Relaxed structures: MoRuN2

Films of MoRuN2 with (11-20) faces were cut to different thicknesses. Each has the bulk's composition, and bare surfaces. Indices refer to the conventional cell of the ordered crystal (P63/mmc). The in-plane lattice was held at the bulk's, and all atoms relaxed.

The (11-20) surface of MoRuN2 (P63/mmc), 4.3 Å film, relaxed in PBE (Quantum ESPRESSO):
24
Lattice="11.1758 0 0 0 4.9829 0 0 0 15.8767" pbc="T T F"
N 6.942 0.991 6.555
N 9.822 0.991 6.555
Mo 8.382 2.403 6.616
Mo 2.794 2.58 6.616
N 1.354 3.992 6.555
N 4.234 3.992 6.555
Ru 0 2.491 6.717
Ru 5.588 2.491 6.717
Ru 0 0 7.938
Ru 5.588 0 7.938
Mo 8.382 0.131 7.938
N 1.596 1.507 7.938
N 3.992 1.507 7.938
N 7.184 3.476 7.938
N 9.58 3.476 7.938
Mo 2.794 4.852 7.938
Ru 0 2.491 9.16
Ru 5.588 2.491 9.16
N 6.942 0.991 9.321
N 9.822 0.991 9.321
Mo 8.382 2.403 9.261
Mo 2.794 2.58 9.261
N 1.354 3.992 9.321
N 4.234 3.992 9.321

The (11-20) surface of MoRuN2 (P63/mmc), 5.8 Å film, relaxed in PBE (Quantum ESPRESSO):
32
Lattice="11.1758 0 0 0 4.9829 0 0 0 17.315" pbc="T T F"
N 6.962 1.047 6.517
N 9.802 1.047 6.517
N 1.374 3.936 6.517
N 4.214 3.936 6.517
Mo 2.794 2.496 6.581
Mo 8.382 2.487 6.581
Ru 0 2.491 6.9
Ru 5.588 2.491 6.9
Ru 0 0 7.535
Ru 5.588 0 7.535
N 1.546 1.442 7.83
N 4.042 1.442 7.83
N 7.134 3.541 7.83
N 9.63 3.541 7.83
Mo 8.382 0.213 7.979
Mo 2.794 4.769 7.979
Mo 2.794 2.278 9.336
Mo 8.382 2.705 9.336
N 7.134 1.05 9.485
N 9.63 1.05 9.485
N 1.546 3.933 9.485
N 4.042 3.933 9.485
Ru 0 2.491 9.78
Ru 5.588 2.491 9.78
Ru 0 0 10.415
Ru 5.588 0 10.415
Mo 2.794 0.004 10.734
Mo 8.382 4.979 10.734
N 1.374 1.445 10.798
N 4.214 1.445 10.798
N 6.962 3.538 10.798
N 9.802 3.538 10.798

The (11-20) surface of MoRuN2 (P63/mmc), 7.2 Å film, relaxed in PBE (Quantum ESPRESSO):
40
Lattice="11.1758 0 0 0 4.9829 0 0 0 18.7534" pbc="T T F"
N 6.907 0.977 6.441
N 9.857 0.977 6.441
N 1.319 4.006 6.441
N 4.269 4.006 6.441
Mo 8.382 2.317 6.605
Mo 2.794 2.666 6.605
Ru 0 2.491 6.743
Ru 5.588 2.491 6.743
Ru 0 0 7.565
Ru 5.588 0 7.565
N 1.528 1.629 7.923
N 4.06 1.629 7.923
N 7.115 3.354 7.923
N 9.648 3.354 7.923
Mo 8.382 0.013 7.974
Mo 2.794 4.97 7.974
N 7.045 0.858 9.377
N 9.719 0.858 9.377
Ru 0 2.491 9.377
Mo 2.794 2.516 9.377
Ru 5.588 2.491 9.377
Mo 8.382 2.467 9.377
N 1.457 4.125 9.377
N 4.131 4.125 9.377
Mo 8.382 0.013 10.779
N 1.528 1.629 10.83
N 4.06 1.629 10.83
N 7.115 3.354 10.83
N 9.648 3.354 10.83
Mo 2.794 4.97 10.779
Ru 0 0 11.189
Ru 5.588 0 11.189
Ru 0 2.491 12.01
Ru 5.588 2.491 12.01
Mo 8.382 2.317 12.148
Mo 2.794 2.666 12.148
N 6.907 0.977 12.313
N 9.857 0.977 12.313
N 1.319 4.006 12.313
N 4.269 4.006 12.313
